Crystal record: Sn4Si3GeSe12 (P1)

This crystal was derived from SnGeSe3 (P21/c) by replacing 75% of the Ge by Si in an ordered pattern.

The geometry is from r2SCAN+rVV10 (our DFT code, 500 eV cutoff). Single-point runs followed with G0W0@r2SCAN (VASP).

Computing times, on virtual CPUs of a shared AMD EPYC server
Method | k-points | One run
r2SCAN+rVV10 (our DFT code) | 3×2×3 | 1.7 min on 2 CPUs
HSE06 (VASP) | 2×1×2 | not given
G0W0@r2SCAN (VASP) | 2×1×2 | not given
evGW0@PBEsol (VASP) | 2×1×2 | not given
One run is the wall time to compute the 20-atom cell from scratch, at fixed geometry with those k-points, plus any analysis of its bands, orbitals and charges, which differs between methods.

The G0W0@r2SCAN gap is rough, as its basis and k-mesh aren't fully converged.

The crystal is triclinic (P1). Its primitive cell in POSCAR format:
Sn4Si3GeSe12
1.0
7.5461 -0.0069 -0.0105
-0.0097 10.5987 0.001
-1.8617 0.0024 6.8391
Si Ge Se Sn
3 1 12 4
Direct
0.3155 0.711 0.4945
0.6823 0.2912 0.5029
0.3148 0.7907 0.9945
0.6835 0.2102 0.0017
0.0508 0.68 0.9193
0.9586 0.3236 0.0845
0.9459 0.1801 0.5788
0.0522 0.8217 0.4214
0.2314 0.508 0.4175
0.7689 0.4935 0.5847
0.7741 0.0011 0.0874
0.2313 0.9943 0.9189
0.4865 0.2139 0.6757
0.5068 0.7833 0.3105
0.5066 0.719 0.8109
0.4876 0.2877 0.1903
0.1271 0.0723 0.2749
0.8769 0.9226 0.7318
0.8788 0.5749 0.2283
0.1203 0.4209 0.7715

At 0 K, r2SCAN+rVV10 finds no imaginary vibration at the zone centre.

Band gap (eV): r2SCAN+rVV10 gives 1.32, G0W0@r2SCAN gives 2.01
Formation energy (eV/atom): r2SCAN+rVV10 gives −0.453
Volume per atom (Å³): r2SCAN+rVV10 gives 27.34

In r2SCAN+rVV10 the gap is indirect; the valence edge is mainly Se p and Sn s; the conduction edge is mainly Se p and Ge s. The self-consistent evGW0@PBEsol in the program VASP gives a band gap of 1.89 eV.